Relaxed structures: SiGe7

In SiGe7, one Ge atom in 28 (site 5 of 7) was replaced by B, Al or Sb. All runs used one cell of 32 atoms, in which the atoms and the lattice relaxed.

B substituting for Ge (site 5 of 7) in SiGe7 (P3m1), 1 in 28, relaxed in PBEsol (GPAW):
{"group": "P3m1", "cell": {"a": 7.882, "c": 12.974}, "sites": [["B", "1a", 0, 0, 0.3431], ["Ge", "1a", 0, 0, 0.1779], ["Ge", "1b", "1/3", "2/3", 0.6526], ["Ge", "1b", "1/3", "2/3", 0.8465], ["Ge", "1c", "2/3", "1/3", 0.0906], ["Ge", "1c", "2/3", "1/3", 0.4048], ["Ge", "1c", "2/3", "1/3", 0.5927], ["Ge", "3d", 0.001, 0.5005, 0.1561], ["Ge", "3d", 0.0049, 0.5025, 0.3451], ["Ge", "3d", 0.1489, 0.2977, 0.3983], ["Ge", "3d", 0.1626, 0.3252, 0.0941], ["Ge", "3d", 0.165, 0.33, 0.5873], ["Ge", "3d", 0.3317, 0.1658, 0.6578], ["Ge", "3d", 0.3326, 0.1663, 0.8471], ["Si", "1c", "2/3", "1/3", 0.907], ["Si", "3d", 0.1659, 0.3318, 0.9093]]}

Al substituting for Ge (site 5 of 7) in SiGe7 (P3m1), 1 in 28, relaxed in PBEsol (GPAW):
{"group": "P3m1", "cell": {"a": 7.975, "c": 13.116}, "sites": [["Al", "1a", 0, 0, 0.3402], ["Ge", "1a", 0, 0, 0.1532], ["Ge", "1b", "1/3", "2/3", 0.6598], ["Ge", "1b", "1/3", "2/3", 0.847], ["Ge", "1c", "2/3", "1/3", 0.0916], ["Ge", "1c", "2/3", "1/3", 0.4051], ["Ge", "1c", "2/3", "1/3", 0.5926], ["Ge", "3d", 0.0016, 0.5008, 0.155], ["Ge", "3d", 0.0043, 0.5021, 0.3442], ["Ge", "3d", 0.1651, 0.3303, 0.4078], ["Ge", "3d", 0.1661, 0.3322, 0.0886], ["Ge", "3d", 0.1677, 0.3354, 0.5937], ["Ge", "3d", 0.3334, 0.1667, 0.658], ["Ge", "3d", 0.3338, 0.1669, 0.8474], ["Si", "1c", "2/3", "1/3", 0.9079], ["Si", "3d", 0.1672, 0.3344, 0.9061]]}

Sb substituting for Ge (site 5 of 7) in SiGe7 (P3m1), 1 in 28, relaxed in PBEsol (GPAW):
{"group": "P3m1", "cell": {"a": 8.061, "c": 13.106}, "sites": [["Ge", "1a", 0, 0, 0.1398], ["Ge", "1b", "1/3", "2/3", 0.6594], ["Ge", "1b", "1/3", "2/3", 0.8487], ["Ge", "1c", "2/3", "1/3", 0.0884], ["Ge", "1c", "2/3", "1/3", 0.4093], ["Ge", "1c", "2/3", "1/3", 0.5967], ["Ge", "3d", 0.167, 0.334, 0.5981], ["Ge", "3d", 0.169, 0.338, 0.0887], ["Ge", "3d", 0.1766, 0.3531, 0.4108], ["Ge", "3d", 0.3331, 0.1665, 0.8486], ["Ge", "3d", 0.334, 0.167, 0.6583], ["Ge", "3d", 0.5009, 0.0018, 0.152], ["Ge", "3d", 0.5023, 0.0046, 0.3415], ["Sb", "1a", 0, 0, 0.3424], ["Si", "1c", "2/3", "1/3", 0.9051], ["Si", "3d", 0.167, 0.3339, 0.9053]]}
